Relaxed structures: Ca2MgO3

In Ca2MgO3, one O atom in 15 (site 2 of 2) was replaced by P or S. All runs used one cell of 30 atoms, in which the atoms and the lattice relaxed.

Ca2MgO3 (Immm), relaxed in r2SCAN+rVV10:
{"group": "Immm", "cell": {"a": 3.228, "b": 4.661, "c": 9.766}, "sites": [["Ca", "4i", 0, 0, 0.3342], ["Mg", "2a", 0, 0, 0], ["O", "2d", 0, 0.5, 0], ["O", "4j", 0, 0.5, 0.3486]]}

P substituting for O (site 2 of 2) in Ca2MgO3 (Immm), 1 in 15, spin-polarized, relaxed in HSE06:
30
Lattice="-4.9584 -2.3851 -4.8945 -4.9584 -2.3851 4.8945 -6.6952 4.9462 0" pbc="T T T"
O -6.498 -2.399 -3.399
O -10.055 2.621 -3.354
Ca -6.673 0.056 -3.28
Ca -9.997 0.34 -3.259
Ca -8.331 2.526 -1.691
O -4.984 0.053 -1.606
Ca -8.199 -2.388 -1.546
Ca -4.964 -2.308 -1.541
O -11.573 0.14 -1.492
O -8.338 0.111 -1.488
Mg -9.844 -4.694 0.01
O -6.618 -2.75 0.005
O -9.942 -2.332 -0.027
O -13.266 -1.915 0.005
Mg -2.895 -0.328 0.003
Mg -10.04 0.029 0.01
Mg -13.29 0.141 -0.031
Mg -7.072 0.434 0.003
O -9.892 2.541 -0.014
O -6.77 2.511 -0.014
P -4.984 0.053 1.185
O -11.566 0.046 1.541
O -8.428 0.119 1.496
Ca -8.253 -2.335 1.615
Ca -11.623 2.327 1.636
Ca -8.331 2.526 1.726
Ca -6.726 0.108 3.349
O -6.588 -2.391 3.406
Ca -9.961 0.029 3.353
O -10.048 2.526 3.402

P substituting for O (site 2 of 2) in Ca2MgO3 (Immm), 1 in 15, spin-polarized, relaxed in PBEsol:
30
Lattice="-4.945 -2.3705 -4.8771 -4.945 -2.3705 4.8771 -6.67 4.901 0" pbc="T T T"
O -6.482 -2.383 -3.378
Ca -6.651 0.043 -3.27
O -10.01 2.595 -3.337
Ca -9.964 0.325 -3.24
Ca -8.303 2.498 -1.684
O -4.968 0.048 -1.586
Ca -8.182 -2.376 -1.545
Ca -4.953 -2.301 -1.537
O -11.547 0.134 -1.494
O -8.313 0.101 -1.498
Mg -9.823 -4.689 0.01
O -6.604 -2.704 0.005
O -9.913 -2.322 -0.019
O -13.222 -1.941 0.005
Mg -2.908 -0.301 -0.009
Mg -10.003 0.044 0.01
Mg -13.248 0.128 -0.025
Mg -7.028 0.397 -0.009
O -9.867 2.483 -0.015
O -6.74 2.514 -0.015
P -4.968 0.048 1.198
O -11.541 0.031 1.541
O -8.399 0.109 1.5
Ca -8.23 -2.318 1.607
Ca -11.587 2.302 1.637
Ca -8.303 2.498 1.715
Ca -9.928 0.027 3.34
Ca -6.699 0.101 3.332
O -6.569 -2.376 3.379
O -10.004 2.493 3.383

P substituting for O (site 2 of 2) in Ca2MgO3 (Immm), 1 in 15, spin-polarized, relaxed in r2SCAN:
30
Lattice="-4.9572 -2.3816 -4.897 -4.9572 -2.3816 4.897 -6.693 4.938 0" pbc="T T T"
O -6.497 -2.397 -3.401
O -10.048 2.619 -3.359
Ca -6.671 0.05 -3.282
Ca -9.994 0.338 -3.256
Ca -8.329 2.521 -1.696
O -4.982 0.052 -1.611
Ca -8.197 -2.382 -1.547
Ca -4.964 -2.309 -1.545
O -11.574 0.142 -1.492
O -8.335 0.111 -1.489
Mg -9.845 -4.697 0.01
O -6.615 -2.739 0.005
O -9.939 -2.329 -0.025
O -13.264 -1.919 0.005
Mg -2.906 -0.324 0
Mg -10.034 0.039 0.01
Mg -13.286 0.14 -0.027
Mg -7.059 0.429 0
O -9.892 2.525 -0.015
O -6.765 2.518 -0.015
P -4.982 0.052 1.2
O -11.567 0.042 1.538
O -8.425 0.12 1.496
Ca -8.25 -2.327 1.615
Ca -11.621 2.323 1.64
Ca -8.329 2.521 1.729
Ca -6.725 0.105 3.35
O -6.586 -2.388 3.408
Ca -9.958 0.033 3.352
O -10.04 2.519 3.405

P substituting for O (site 2 of 2) in Ca2MgO3 (Immm), 1 in 15, spin-polarized, relaxed in r2SCAN+rVV10:
30
Lattice="-4.9443 -2.3726 -4.8856 -4.9443 -2.3726 4.8856 -6.6742 4.9161 0" pbc="T T T"
O -6.48 -2.388 -3.394
O -10.018 2.61 -3.352
Ca -6.653 0.045 -3.274
Ca -9.967 0.336 -3.248
Ca -8.306 2.509 -1.694
O -4.969 0.051 -1.598
Ca -8.176 -2.372 -1.544
Ca -4.951 -2.304 -1.543
O -11.546 0.141 -1.488
O -8.313 0.107 -1.488
Mg -9.821 -4.685 0.009
O -6.598 -2.721 0.007
O -9.913 -2.321 -0.022
O -13.229 -1.921 0.007
Mg -2.904 -0.316 -0.005
Mg -10.006 0.042 0.009
Mg -13.25 0.137 -0.027
Mg -7.033 0.419 -0.005
O -9.867 2.504 -0.016
O -6.745 2.515 -0.016
P -4.969 0.051 1.203
O -11.538 0.036 1.534
O -8.402 0.118 1.492
Ca -8.229 -2.315 1.611
Ca -11.589 2.31 1.638
Ca -8.306 2.509 1.724
Ca -9.931 0.034 3.342
Ca -6.706 0.102 3.341
O -6.569 -2.377 3.398
O -10.01 2.505 3.398

S substituting for O (site 2 of 2) in Ca2MgO3 (Immm), 1 in 15, relaxed in HSE06:
30
Lattice="-4.9157 -2.3803 -4.9475 -4.9157 -2.3803 4.9475 -6.5994 4.8545 0" pbc="T T T"
O -6.498 -2.394 -3.468
O -9.921 2.525 -3.406
Ca -6.586 0.019 -3.309
Ca -9.878 0.261 -3.3
O -4.929 0.028 -1.66
Ca -8.229 2.455 -1.673
Ca -4.927 -2.326 -1.593
Ca -8.122 -2.395 -1.533
O -11.462 0.085 -1.506
O -8.226 0.061 -1.491
Mg -3.03 -0.251 -0.053
Mg -6.829 0.308 -0.053
Mg -9.796 -4.671 0.002
O -6.541 -2.671 0.021
O -9.845 -2.352 -0.006
O -13.149 -2.033 0.021
Mg -9.894 -0.033 0.002
Mg -13.145 0.075 -0.021
O -6.638 2.399 -0.018
O -9.82 2.512 -0.018
S -4.929 0.028 1.405
O -11.452 0.005 1.541
O -8.277 0.07 1.479
Ca -8.188 -2.343 1.638
Ca -11.495 2.269 1.647
Ca -8.229 2.455 1.687
Ca -9.847 0.002 3.354
Ca -6.652 0.071 3.415
O -9.912 2.445 3.441
O -6.548 -2.385 3.457

S substituting for O (site 2 of 2) in Ca2MgO3 (Immm), 1 in 15, relaxed in PBEsol:
30
Lattice="-4.9023 -2.3658 -4.9302 -4.9023 -2.3658 4.9302 -6.5749 4.8115 0" pbc="T T T"
O -6.483 -2.38 -3.446
O -9.877 2.502 -3.389
Ca -6.564 0.008 -3.298
Ca -9.846 0.249 -3.283
Ca -8.201 2.43 -1.665
Ca -4.915 -2.318 -1.593
O -4.914 0.024 -1.637
Ca -8.1 -2.382 -1.528
O -11.436 0.078 -1.508
O -8.2 0.054 -1.5
Mg -3.047 -0.22 -0.066
Mg -6.781 0.268 -0.066
Mg -9.775 -4.67 0
O -6.522 -2.62 0.023
O -9.816 -2.342 -0.004
O -13.11 -2.064 0.023
Mg -9.858 -0.014 0
Mg -13.104 0.064 -0.016
O -6.609 2.403 -0.018
O -9.794 2.456 -0.018
S -4.914 0.024 1.419
O -11.428 -0.008 1.541
O -8.247 0.062 1.484
Ca -8.166 -2.326 1.632
Ca -11.459 2.245 1.647
Ca -8.201 2.43 1.676
Ca -9.816 0 3.338
O -6.531 -2.372 3.43
Ca -6.63 0.064 3.402
O -9.869 2.416 3.422

S substituting for O (site 2 of 2) in Ca2MgO3 (Immm), 1 in 15, relaxed in r2SCAN:
30
Lattice="-4.9145 -2.378 -4.9489 -4.9145 -2.378 4.9489 -6.597 4.8483 0" pbc="T T T"
O -6.497 -2.392 -3.469
O -9.915 2.524 -3.409
Ca -6.585 0.015 -3.31
Ca -9.875 0.259 -3.297
O -4.928 0.028 -1.651
Ca -8.226 2.452 -1.677
Ca -4.927 -2.328 -1.598
Ca -8.118 -2.39 -1.534
O -11.462 0.085 -1.506
O -8.223 0.061 -1.493
Mg -3.041 -0.246 -0.059
Mg -6.814 0.301 -0.059
Mg -9.796 -4.678 0.001
O -6.538 -2.662 0.023
O -9.842 -2.35 -0.005
O -13.147 -2.038 0.023
Mg -9.889 -0.023 0.001
Mg -13.141 0.074 -0.018
O -6.634 2.407 -0.019
O -9.819 2.497 -0.019
S -4.928 0.028 1.412
O -11.452 0.001 1.54
O -8.273 0.07 1.479
Ca -8.186 -2.337 1.639
Ca -11.492 2.266 1.652
Ca -8.226 2.452 1.688
Ca -9.843 0.005 3.351
Ca -6.652 0.068 3.415
O -9.905 2.44 3.443
O -6.547 -2.384 3.456

S substituting for O (site 2 of 2) in Ca2MgO3 (Immm), 1 in 15, relaxed in r2SCAN+rVV10:
30
Lattice="-4.901 -2.3691 -4.9367 -4.901 -2.3691 4.9367 -6.5773 4.8267 0" pbc="T T T"
O -6.48 -2.384 -3.46
O -9.883 2.515 -3.403
Ca -6.566 0.01 -3.302
Ca -9.848 0.256 -3.286
Ca -8.202 2.44 -1.675
Ca -4.914 -2.322 -1.596
O -4.914 0.027 -1.637
Ca -8.095 -2.381 -1.53
O -11.433 0.083 -1.501
O -8.199 0.058 -1.492
Mg -3.041 -0.237 -0.064
Mg -6.786 0.29 -0.064
Mg -9.77 -4.668 0
O -6.518 -2.642 0.025
O -9.815 -2.343 -0.004
O -13.111 -2.043 0.025
Mg -9.86 -0.017 0
Mg -13.104 0.071 -0.016
O -6.612 2.406 -0.019
O -9.792 2.474 -0.019
S -4.914 0.027 1.412
O -11.423 -0.004 1.534
O -8.248 0.068 1.476
Ca -8.163 -2.326 1.634
Ca -11.458 2.254 1.65
Ca -8.202 2.44 1.684
Ca -9.815 0.006 3.341
O -6.529 -2.374 3.445
Ca -6.633 0.065 3.406
O -9.872 2.427 3.435
